Relaxed structures: Ni2Au3Al3

Films of Ni2Au3Al3 with (110) faces were cut to different thicknesses. Each has the bulk's composition, and bare surfaces. Indices refer to the conventional cell of the ordered crystal (P4mm). The in-plane lattice was held at the bulk's, and all atoms relaxed.

The (110) surface of Ni2Au3Al3 (P4mm), 4.6 Å film, relaxed in PBEsol:
16
Lattice="10.8999 0 0 0 4.5961 0 0 0 15.298" pbc="T T F"
Au 6.654 0 6.306
Au 9.476 0 6.32
Al 3.999 0 6.355
Al 5.55 2.298 6.382
Al 10.761 2.298 6.519
Au 1.383 0 6.553
Ni 3.138 2.298 6.742
Ni 8.089 2.298 6.802
Ni 8.089 0 8.496
Ni 3.138 0 8.556
Au 1.383 2.298 8.745
Al 10.761 0 8.779
Al 5.55 0 8.916
Al 3.999 2.298 8.944
Au 6.654 2.298 8.992
Au 9.476 2.298 8.979

The (110) surface of Ni2Au3Al3 (P4mm), 6.9 Å film, relaxed in PBEsol:
24
Lattice="10.8999 0 0 0 4.5961 0 0 0 17.5961" pbc="T T F"
Al 5.503 2.298 6.341
Au 6.674 0 6.393
Al 3.949 0 6.489
Au 9.464 0 6.471
Al 10.853 2.298 6.472
Au 1.391 0 6.57
Ni 8.093 2.298 6.631
Ni 3.048 2.298 6.663
Ni 3.112 0 8.798
Al 5.562 0 8.798
Ni 8.101 0 8.798
Al 10.851 0 8.798
Au 1.407 2.298 8.798
Al 4.006 2.298 8.798
Au 6.659 2.298 8.798
Au 9.502 2.298 8.798
Ni 3.048 2.298 10.933
Au 1.391 0 11.027
Ni 8.093 2.298 10.965
Al 3.949 0 11.108
Au 9.464 0 11.125
Al 10.853 2.298 11.124
Au 6.674 0 11.203
Al 5.503 2.298 11.255

The (110) surface of Ni2Au3Al3 (P4mm), 9.2 Å film, relaxed in PBEsol:
32
Lattice="10.8999 0 0 0 4.5961 0 0 0 19.8941" pbc="T T F"
Al 3.939 0 6.342
Au 6.679 0 6.295
Au 9.486 0 6.385
Au 1.392 0 6.498
Al 5.513 2.298 6.451
Al 10.844 2.298 6.557
Ni 3.049 2.298 6.774
Ni 8.12 2.298 6.754
Ni 3.099 0 8.62
Al 5.53 0 8.609
Ni 8.083 0 8.585
Al 10.866 0 8.67
Au 1.403 2.298 8.943
Au 6.669 2.298 8.934
Al 3.958 2.298 8.976
Au 9.468 2.298 8.988
Al 3.958 0 10.918
Au 9.468 0 10.906
Au 1.403 0 10.951
Au 6.669 0 10.96
Al 10.866 2.298 11.225
Ni 3.099 2.298 11.274
Al 5.53 2.298 11.285
Ni 8.083 2.298 11.309
Ni 3.049 0 13.12
Ni 8.12 0 13.14
Al 10.844 0 13.338
Al 5.513 0 13.443
Au 1.392 2.298 13.396
Au 9.486 2.298 13.509
Al 3.939 2.298 13.552
Au 6.679 2.298 13.599

The (110) surface of Ni2Au3Al3 (P4mm), 11.5 Å film, relaxed in PBEsol:
40
Lattice="10.8999 0 0 0 4.5961 0 0 0 22.1922" pbc="T T F"
Al 5.494 2.298 6.338
Au 6.675 0 6.361
Al 3.933 0 6.467
Au 9.473 0 6.457
Al 10.848 2.298 6.504
Au 1.379 0 6.563
Ni 8.129 2.298 6.645
Ni 3.031 2.298 6.662
Ni 8.105 0 8.749
Ni 3.083 0 8.779
Al 5.536 0 8.759
Al 10.859 0 8.806
Au 1.407 2.298 8.843
Al 3.963 2.298 8.824
Au 6.671 2.298 8.767
Au 9.483 2.298 8.887
Au 1.42 0 11.096
Al 3.949 0 11.096
Au 6.704 0 11.096
Au 9.47 0 11.096
Al 0.023 2.298 11.096
Ni 3.067 2.298 11.096
Al 5.524 2.298 11.096
Ni 8.058 2.298 11.096
Au 1.407 2.298 13.349
Au 9.483 2.298 13.305
Ni 3.083 0 13.414
Al 5.536 0 13.433
Ni 8.105 0 13.443
Al 10.859 0 13.386
Al 3.963 2.298 13.369
Au 6.671 2.298 13.425
Ni 3.031 2.298 15.53
Ni 8.129 2.298 15.547
Au 1.379 0 15.629
Al 3.933 0 15.725
Au 9.473 0 15.735
Al 10.848 2.298 15.688
Au 6.675 0 15.831
Al 5.494 2.298 15.854
